TaNbWSe6 (Cm)

This crystal was built from TaNbWS6 (Cm; itself made from WS2 by substitution) by replacing S by Se.

The geometry is from PBE+D3(BJ) (420 eV cutoff) under symmetry constraints. Single-point runs followed with r2SCAN+D3(BJ)-ATM.

Computing times, on virtual CPUs of a shared Intel Xeon (Granite Rapids) server
Method | k-points | One run
PBE+D3(BJ) | 10×5×10 | 6.1 min on 2 CPUs
r2SCAN+D3(BJ)-ATM | 10×5×10 | 3.3 min on 2 CPUs
One run is the wall time to compute the 9-atom cell from scratch, at fixed geometry with those k-points, plus any analysis of its bands, orbitals and charges, which differs between methods.

The density of states is a broadened average over interpolated bands, and can be 20% or more from the value at the Fermi level itself. A review of the runs doubts the density of states, as the average over energy may be far from the value at the Fermi level itself, and can even change the other way.

The crystal is monoclinic, Cm (No. 8), with a = 15.887 Å, b = 3.375 Å, c = 7.355 Å, β = 110.2°. Its sites are Se 2a (0.3854, 0, 0.034), 2a (0.5008, 0, 0.742), 2a (0.7146, 0, 0.702), 2a (0.8342, 0, 0.400), 2a (0.0533, 0, 0.383), 2a (0.1743, 0, 0.077); Nb 2a (0.0074, 0, 0.016); Ta 2a (0.3286, 0, 0.658); W 2a (0.6640, 0, 0.331).

Property | Method and value
Formation energy (eV/atom) | PBE+D3(BJ) gives −0.750
Volume per atom (Å³) | PBE+D3(BJ) gives 20.57
Density of states within 0.4 eV of E_F (states/eV per atom) | PBE+D3(BJ) gives 0.40, r2SCAN+D3(BJ)-ATM gives 0.33

It has no band gap in PBE+D3(BJ), and the states at the Fermi level are mainly Se p, Nb d and Ta d.